Computed properties of HfVTiN3 (P-3m1)

HfVTiN3 was derived from HfZrTiN3 (P3m1; itself made from HfN by substitution) by replacing Zr by V, then rearranging the Ti and Hf atoms into a pattern of space group P-3m1.

We optimised the atoms and lattice with plane-wave PBEsol in Quantum ESPRESSO, keeping the symmetry. For comparison we relaxed it with the machine-learned potential PET-OMat-S.

Computing times, on virtual CPUs of a shared server
Method | k-points | One run
PBEsol (Quantum ESPRESSO) | 13×13×2 | 2.5 min on 8 CPUs
r2SCAN (Quantum ESPRESSO) | 13×13×2 | 16 min on 8 CPUs
PET-OMat-S | n/a | under 1 s on 1 CPU
One run is the wall time to compute the 12-atom cell from scratch, at fixed geometry with those k-points, plus any analysis of its bands, orbitals and charges, which differs between methods.

The density of states is a broadened average over interpolated bands, and can be 20% or more from the value at the Fermi level itself. The k-mesh alone can make changes of about 3% in the density of states, so its trend here is hardly resolved.

data_HfVTiN3
_symmetry_space_group_name_H-M 'P-3m1'
_symmetry_Int_Tables_number 164
_cell_length_a 3.037
_cell_length_b 3.037
_cell_length_c 14.623
_cell_angle_alpha 90
_cell_angle_beta 90
_cell_angle_gamma 120
loop_
_atom_site_label
_atom_site_fract_x
_atom_site_fract_y
_atom_site_fract_z
N1 0.3333 0.6667 0.0784
N2 0.6667 0.3333 0.4225
N3 0 0 0.2589
Ti1 0.3333 0.6667 0.3434
Hf1 0.6667 0.3333 0.1674
V1 0 0 0.5
V2 0 0 0

Property | Method and value
Formation energy (eV/atom) | PBEsol gives −1.663, PET-OMat-S gives −1.510
Volume per atom (Å³) | PBEsol gives 9.73, PET-OMat-S gives 10.09
Bulk modulus (GPa) | PET-OMat-S gives 247
Density of states within 0.4 eV of E_F (states/eV per atom) | PBEsol gives 0.52

It has no band gap in PBEsol, and the states at the Fermi level are mainly V d and Ti d.

At 0 K, PET-OMat-S finds it unstable, with imaginary vibration in a supercell of 48 atoms (down to 157i cm⁻¹).